Relaxed structures: BaZnOS

Films of BaZnOS with (100) faces were cut to different thicknesses. Each has the bulk's composition, and bare surfaces. The in-plane lattice was held at the bulk's, and all atoms relaxed.

BaZnOS (Cmcm), relaxed in PBEsol (GPAW):
{"group": "Cmcm", "cell": {"a": 3.922, "b": 12.802, "c": 6.071}, "sites": [["Ba", "4c", 0, 0.1068, 0.25], ["O", "4b", 0, 0.5, 0], ["S", "4c", 0, 0.1943, 0.75], ["Zn", "4c", 0, 0.4009, 0.25]]}

The (100) surface of BaZnOS (Cmcm), 3.9 Å film, relaxed in PBEsol (GPAW):
16
Lattice="6.0715 0 0 0 12.8019 0 0 0 14.9595" pbc="T T F"
S 4.554 3.141 5.917
S 1.518 9.661 5.917
Zn 4.554 5.312 5.963
O 0 6.401 6.007
O 3.036 6.401 6.007
Zn 1.518 7.49 5.963
Ba 1.518 4.207 6.14
Ba 4.554 8.595 6.14
Ba 4.554 2.194 8.82
Ba 1.518 10.607 8.82
O 0 0 8.953
O 3.036 0 8.953
Zn 1.518 1.089 8.996
S 1.518 3.26 9.043
S 4.554 9.542 9.043
Zn 4.554 11.713 8.996

The (100) surface of BaZnOS (Cmcm), 5.9 Å film, relaxed in PBEsol (GPAW):
24
Lattice="6.0715 0 0 0 12.8019 0 0 0 16.9191" pbc="T T F"
S 4.554 4.358 6.286
S 1.518 8.444 6.286
Ba 1.518 5.171 6.54
Ba 4.554 7.63 6.54
O 0 0 6.907
O 3.036 0 6.907
Zn 1.518 1.02 6.92
Zn 4.554 11.782 6.92
Ba 4.554 1.756 8.46
S 1.518 2.737 8.46
Zn 4.554 5.072 8.46
O 0 6.401 8.46
O 3.036 6.401 8.46
Zn 1.518 7.73 8.46
S 4.554 10.065 8.46
Ba 1.518 11.046 8.46
O 0 0 10.012
O 3.036 0 10.012
Zn 1.518 1.02 9.999
Zn 4.554 11.782 9.999
Ba 1.518 5.171 10.379
Ba 4.554 7.63 10.379
S 4.554 4.358 10.633
S 1.518 8.444 10.633

The (100) surface of BaZnOS (Cmcm), 7.8 Å film, relaxed in PBEsol (GPAW):
32
Lattice="6.0715 0 0 0 12.8019 0 0 0 18.8786" pbc="T T F"
S 4.554 4.408 6.476
S 1.518 8.394 6.476
O 0 0 6.685
O 3.036 0 6.685
Zn 1.518 1.052 6.708
Zn 4.554 11.749 6.708
Ba 1.518 5.189 6.756
Ba 4.554 7.613 6.756
Ba 4.554 1.635 8.201
Ba 1.518 11.167 8.201
S 1.518 2.627 8.327
S 4.554 10.174 8.327
Zn 4.554 5.148 8.668
Zn 1.518 7.654 8.668
O 0 6.401 8.754
O 3.036 6.401 8.754
O 0 0 10.124
O 3.036 0 10.124
Zn 1.518 1.253 10.21
Zn 4.554 11.549 10.21
S 4.554 3.773 10.552
S 1.518 9.028 10.552
Ba 1.518 4.766 10.678
Ba 4.554 8.036 10.678
Ba 4.554 1.212 12.123
Ba 1.518 11.59 12.123
Zn 4.554 5.349 12.171
O 0 6.401 12.194
O 3.036 6.401 12.194
Zn 1.518 7.453 12.171
S 1.518 1.993 12.403
S 4.554 10.809 12.403

The (100) surface of BaZnOS (Cmcm), 9.8 Å film, relaxed in PBEsol (GPAW):
40
Lattice="6.0715 0 0 0 12.8019 0 0 0 20.8382" pbc="T T F"
S 4.554 4.337 6.26
S 1.518 8.465 6.26
Ba 1.518 5.101 6.58
Ba 4.554 7.701 6.58
O 0 0 6.885
O 3.036 0 6.885
Zn 1.518 1.054 6.867
Zn 4.554 11.748 6.867
Ba 4.554 1.619 8.405
Zn 4.554 5.102 8.393
Zn 1.518 7.699 8.393
Ba 1.518 11.182 8.405
S 1.518 2.636 8.476
O 0 6.401 8.478
O 3.036 6.401 8.478
S 4.554 10.166 8.476
O 0 0 10.419
O 3.036 0 10.419
Zn 1.518 1.203 10.419
S 4.554 3.999 10.419
Ba 1.518 5.139 10.419
Ba 4.554 7.663 10.419
S 1.518 8.803 10.419
Zn 4.554 11.599 10.419
Ba 4.554 1.619 12.433
S 1.518 2.636 12.362
Zn 4.554 5.102 12.446
O 0 6.401 12.36
O 3.036 6.401 12.36
Zn 1.518 7.699 12.446
S 4.554 10.166 12.362
Ba 1.518 11.182 12.433
O 0 0 13.953
O 3.036 0 13.953
Zn 1.518 1.054 13.971
Zn 4.554 11.748 13.971
Ba 1.518 5.101 14.258
Ba 4.554 7.701 14.258
S 4.554 4.337 14.579
S 1.518 8.465 14.579
